Relaxed structures: Fe5Rh

One point defect at a time was put into Fe5Rh: Fe vacancy (site 3 of 3); Rh vacancy. The perfect cell has 36 atoms. Its lattice was held, and the atoms relaxed.

Fe5Rh (P-3m1), spin-polarized, relaxed in PBEsol (VASP):
{"group": "P-3m1", "cell": {"a": 4.049, "c": 4.974}, "sites": [["Fe", "1a", 0, 0, 0], ["Fe", "2d", "1/3", "2/3", 0.164], ["Fe", "2d", "1/3", "2/3", 0.6774], ["Rh", "1b", 0, 0, 0.5]]}

A neutral Fe vacancy (site 3 of 3) in Fe5Rh (P-3m1), 36-atom cell, spin-polarized, relaxed in PBEsol (VASP):
{"group": "P31m", "cell": {"a": 7.013, "c": 9.948}, "sites": [["Fe", "1a", 0, 0, 0.0856], ["Fe", "1a", 0, 0, 0.5752], ["Fe", "1a", 0, 0, 0.8385], ["Fe", "2b", "1/3", "2/3", 0.0817], ["Fe", "2b", "1/3", "2/3", 0.3393], ["Fe", "2b", "1/3", "2/3", 0.5815], ["Fe", "2b", "1/3", "2/3", 0.8387], ["Fe", "3c", 0, 0.324, 0.4163], ["Fe", "3c", 0, 0.3314, 0.6597], ["Fe", "3c", 0, 0.3336, 0.9181], ["Fe", "3c", 0, 0.3383, 0.1624], ["Fe", "3c", 0, 0.6628, 0.4998], ["Fe", "3c", 0, 0.6686, 0.0014], ["Rh", "3c", 0, 0.6661, 0.7499], ["Rh", "3c", 0, 0.6729, 0.2523]]}

A neutral Rh vacancy in Fe5Rh (P-3m1), 36-atom cell, spin-polarized, relaxed in PBEsol (VASP):
{"group": "P-31m", "cell": {"a": 7.013, "c": 9.948}, "sites": [["Fe", "2e", 0, 0, 0.2376], ["Fe", "4h", "1/3", "2/3", 0.2491], ["Fe", "6k", 0, 0.3171, 0.0839], ["Fe", "6k", 0, 0.3311, 0.3296], ["Fe", "6k", 0, 0.3331, 0.5888], ["Fe", "6k", 0, 0.3387, 0.8324], ["Rh", "1b", 0, 0, 0.5], ["Rh", "2c", "1/3", "2/3", 0], ["Rh", "2d", "1/3", "2/3", 0.5]]}
